Relaxed structures: AlCu

A uniaxial stress strained AlCu along [0001]. Positive strain is tensile. Indices refer to the conventional cell of the ordered crystal (R-3m). On the cubic axes of the simpler crystal in which Al and Cu aren't told apart, [0001] is of the type <111>. The atoms and the rest of the lattice relaxed, so that the only stress is the imposed one.

AlCu (R-3m), relaxed in rVV10 (Quantum ESPRESSO) (doubtful):
{"group": "R-3m", "cell": {"a": 2.782, "c": 12.398}, "sites": [["Al", "3a", 0, 0, 0], ["Cu", "3b", 0, 0, 0.5]]}

AlCu (R-3m), relaxed in PW91 (SIESTA):
{"group": "R-3m", "cell": {"a": 2.768, "c": 12.358}, "sites": [["Al", "3a", 0, 0, 0], ["Cu", "3b", 0, 0, 0.5]]}

AlCu (R-3m), -1.2% uniaxial strain along [0001], relaxed in PBEsol (VASP):
{"group": "R-3m", "cell": {"a": 2.76, "c": 12.067}, "sites": [["Al", "3a", 0, 0, 0], ["Cu", "3b", 0, 0, 0.5]]}

AlCu (R-3m), -1.2% uniaxial strain along [0001], relaxed in rVV10 (Quantum ESPRESSO) (doubtful):
{"group": "R-3m", "cell": {"a": 2.793, "c": 12.252}, "sites": [["Al", "3a", 0, 0, 0], ["Cu", "3b", 0, 0, 0.5]]}

AlCu (R-3m), -1.2% uniaxial strain along [0001], relaxed in PW91 (SIESTA):
{"group": "R-3m", "cell": {"a": 2.779, "c": 12.21}, "sites": [["Al", "3a", 0, 0, 0], ["Cu", "3b", 0, 0, 0.5]]}

AlCu (R-3m), +1.2% uniaxial strain along [0001], relaxed in PBEsol (VASP):
{"group": "R-3m", "cell": {"a": 2.741, "c": 12.36}, "sites": [["Al", "3a", 0, 0, 0], ["Cu", "3b", 0, 0, 0.5]]}

AlCu (R-3m), +1.2% uniaxial strain along [0001], relaxed in rVV10 (Quantum ESPRESSO) (doubtful):
{"group": "R-3m", "cell": {"a": 2.774, "c": 12.55}, "sites": [["Al", "3a", 0, 0, 0], ["Cu", "3b", 0, 0, 0.5]]}

AlCu (R-3m), +1.2% uniaxial strain along [0001], relaxed in PW91 (SIESTA):
{"group": "R-3m", "cell": {"a": 2.758, "c": 12.507}, "sites": [["Al", "3a", 0, 0, 0], ["Cu", "3b", 0, 0, 0.5]]}

AlCu (R-3m), +2.4% uniaxial strain along [0001], relaxed in PBEsol (VASP):
{"group": "R-3m", "cell": {"a": 2.733, "c": 12.507}, "sites": [["Al", "3a", 0, 0, 0], ["Cu", "3b", 0, 0, 0.5]]}

AlCu (R-3m), +2.4% uniaxial strain along [0001], relaxed in rVV10 (Quantum ESPRESSO) (doubtful):
{"group": "R-3m", "cell": {"a": 2.767, "c": 12.699}, "sites": [["Al", "3a", 0, 0, 0], ["Cu", "3b", 0, 0, 0.5]]}

AlCu (R-3m), +2.4% uniaxial strain along [0001], relaxed in PW91 (SIESTA):
{"group": "R-3m", "cell": {"a": 2.75, "c": 12.655}, "sites": [["Al", "3a", 0, 0, 0], ["Cu", "3b", 0, 0, 0.5]]}

AlCu (R-3m), +2.4% uniaxial strain along [0001], other dimensions held, relaxed in PBEsol (VASP):
{"group": "R-3m", "cell": {"a": 2.75, "c": 12.507}, "sites": [["Al", "3a", 0, 0, 0], ["Cu", "3b", 0, 0, 0.5]]}

AlCu (R-3m), +2.4% uniaxial strain along [0001], other dimensions held, relaxed in rVV10 (Quantum ESPRESSO) (doubtful):
{"group": "R-3m", "cell": {"a": 2.783, "c": 12.699}, "sites": [["Al", "3a", 0, 0, 0], ["Cu", "3b", 0, 0, 0.5]]}

AlCu (R-3m), +2.4% uniaxial strain along [0001], other dimensions held, relaxed in PW91 (SIESTA):
{"group": "R-3m", "cell": {"a": 2.768, "c": 12.655}, "sites": [["Al", "3a", 0, 0, 0], ["Cu", "3b", 0, 0, 0.5]]}
